Relaxed structures: TiPdSi

In TiPdSi, every Ti atom was replaced by V, Mo or W. Each began in the structure of TiPdSi, and the atoms and the lattice relaxed within its symmetry.

TiPdSi (Pnma), relaxed in PBEsol (our DFT code):
{"group": "Pnma", "cell": {"a": 6.286, "b": 3.75, "c": 7.355}, "sites": [["Pd", "4c", 0.1457, 0.25, 0.4384], ["Si", "4c", 0.2453, 0.75, 0.6261], ["Ti", "4c", 0.0298, 0.25, 0.8232]]}

TiPdSi (Pnma), relaxed in vdW-DF3-opt1 (Quantum ESPRESSO):
{"group": "Pnma", "cell": {"a": 6.308, "b": 3.764, "c": 7.385}, "sites": [["Pd", "4c", 0.1461, 0.25, 0.4378], ["Si", "4c", 0.2467, 0.75, 0.6256], ["Ti", "4c", 0.0301, 0.25, 0.8228]]}

TiPdSi (Pnma), relaxed in HSE03 (our DFT code):
{"group": "Pnma", "cell": {"a": 6.333, "b": 3.75, "c": 7.378}, "sites": [["Pd", "4c", 0.1451, 0.25, 0.4378], ["Si", "4c", 0.2457, 0.75, 0.6263], ["Ti", "4c", 0.0292, 0.25, 0.8238]]}

VPdSi (Pnma), spin-polarized, relaxed in r2SCAN (our DFT code) (doubtful):
{"group": "Pnma", "cell": {"a": 6.062, "b": 3.79, "c": 7.275}, "sites": [["Pd", "4c", 0.1478, 0.25, 0.4378], ["Si", "4c", 0.2456, 0.25, 0.1229], ["V", "4c", 0.0315, 0.25, 0.8223]]}

VPdSi (Pnma), spin-polarized, relaxed in HSE03 (our DFT code) (doubtful):
{"group": "Pnma", "cell": {"a": 6.069, "b": 3.855, "c": 7.378}, "sites": [["Pd", "4c", 0.1582, 0.25, 0.4375], ["Si", "4c", 0.242, 0.75, 0.624], ["V", "4c", 0.0269, 0.25, 0.8162]]}

MoPdSi (Pnma), relaxed in r2SCAN (our DFT code):
{"group": "Pnma", "cell": {"a": 6.031, "b": 3.878, "c": 7.31}, "sites": [["Mo", "4c", 0.0281, 0.25, 0.8276], ["Pd", "4c", 0.1452, 0.25, 0.4335], ["Si", "4c", 0.2486, 0.25, 0.1191]]}

MoPdSi (Pnma), relaxed in HSE03 (our DFT code):
{"group": "Pnma", "cell": {"a": 5.958, "b": 3.91, "c": 7.269}, "sites": [["Mo", "4c", 0.0297, 0.25, 0.8256], ["Pd", "4c", 0.1447, 0.25, 0.4338], ["Si", "4c", 0.2444, 0.25, 0.1175]]}

WPdSi (Pnma), relaxed in PBEsol (our DFT code):
{"group": "Pnma", "cell": {"a": 6.081, "b": 3.814, "c": 7.291}, "sites": [["Pd", "4c", 0.1473, 0.25, 0.4325], ["Si", "4c", 0.2416, 0.75, 0.6243], ["W", "4c", 0.0261, 0.25, 0.8355]]}

WPdSi (Pnma), relaxed in vdW-DF3-opt1 (Quantum ESPRESSO):
{"group": "Pnma", "cell": {"a": 6.109, "b": 3.832, "c": 7.317}, "sites": [["Pd", "4c", 0.1468, 0.25, 0.432], ["Si", "4c", 0.242, 0.75, 0.6243], ["W", "4c", 0.026, 0.25, 0.8366]]}

WPdSi (Pnma), relaxed in r2SCAN (our DFT code) (doubtful: it relaxed to a cell whose proportions differ from the given one's by over 8%):
{"group": "Pnma", "cell": {"a": 6.501, "b": 3.589, "c": 7.437}, "sites": [["Pd", "4c", 0.1461, 0.25, 0.4312], ["Si", "4c", 0.223, 0.75, 0.6375], ["W", "4c", 0.0239, 0.25, 0.8614]]}

WPdSi (Pnma), held on the lattice of TiPdSi, relaxed in PBEsol (our DFT code):
{"group": "Pnma", "cell": {"a": 6.285, "b": 3.749, "c": 7.357}, "sites": [["Pd", "4c", 0.1477, 0.25, 0.4323], ["Si", "4c", 0.2306, 0.75, 0.6311], ["W", "4c", 0.0246, 0.25, 0.8499]]}

WPdSi (Pnma), held on the lattice of TiPdSi, relaxed in r2SCAN (our DFT code):
{"group": "Pnma", "cell": {"a": 6.335, "b": 3.766, "c": 7.391}, "sites": [["Pd", "4c", 0.1464, 0.25, 0.4317], ["Si", "4c", 0.2289, 0.75, 0.6326], ["W", "4c", 0.0247, 0.25, 0.8553]]}

WPdSi (Pnma), held on the lattice of TiPdSi, relaxed in HSE03 (our DFT code):
{"group": "Pnma", "cell": {"a": 6.331, "b": 3.75, "c": 7.381}, "sites": [["Pd", "4c", 0.1466, 0.25, 0.4311], ["Si", "4c", 0.227, 0.75, 0.6333], ["W", "4c", 0.0244, 0.25, 0.8576]]}
